Relaxed structures: Al2SbP

One point defect at a time was put into Al2SbP: Sb vacancy; Al-on-Sb antisite; P vacancy. The perfect cell has 32 atoms. Its lattice was held, and the atoms relaxed.

A neutral Sb vacancy in Al2SbP (P-4m2), 32-atom cell, relaxed in PBE (VASP):
{"group": "I-42m", "cell": {"a": 11.71, "c": 11.754}, "sites": [["Al", "8i", 0.0865, 0.0865, 0.1489], ["Al", "8i", 0.1356, 0.1356, 0.6302], ["Al", "16j", 0.1248, 0.3693, 0.8592], ["P", "16j", 0.0018, 0.2483, 0.7435], ["Sb", "2b", 0, 0, 0.5], ["Sb", "4c", 0, 0.5, 0], ["Sb", "8i", 0.2251, 0.2251, 0.0061]]}

A neutral Al-on-Sb antisite in Al2SbP (P-4m2), 32-atom cell, spin-polarized, relaxed in PBE (VASP):
{"group": "I-42m", "cell": {"a": 11.71, "c": 11.754}, "sites": [["Al", "2a", 0, 0, 0], ["Al", "8i", 0.1157, 0.1157, 0.1476], ["Al", "8i", 0.1289, 0.1289, 0.6357], ["Al", "16j", 0.1233, 0.3732, 0.8611], ["P", "16j", 0.0007, 0.251, 0.7453], ["Sb", "2b", 0, 0, 0.5], ["Sb", "4c", 0, 0.5, 0], ["Sb", "8i", 0.2412, 0.2412, 0.0008]]}

A neutral P vacancy in Al2SbP (P-4m2), 32-atom cell, spin-polarized, relaxed in PBE (VASP):
{"group": "I222", "cell": {"a": 11.71, "b": 11.71, "c": 11.754}, "sites": [["Al", "8k", 0.1163, 0.1329, 0.8802], ["Al", "8k", 0.1231, 0.3777, 0.116], ["Al", "8k", 0.1235, 0.1323, 0.3932], ["Al", "8k", 0.142, 0.4017, 0.5813], ["P", "2a", 0, 0, 0], ["P", "2c", 0, 0, 0.5], ["P", "2d", 0, 0.5, 0], ["P", "8k", 0.2399, 0.2501, 0.9986], ["Sb", "8k", 0.0067, 0.2721, 0.7287], ["Sb", "8k", 0.2407, 0.0007, 0.2516]]}
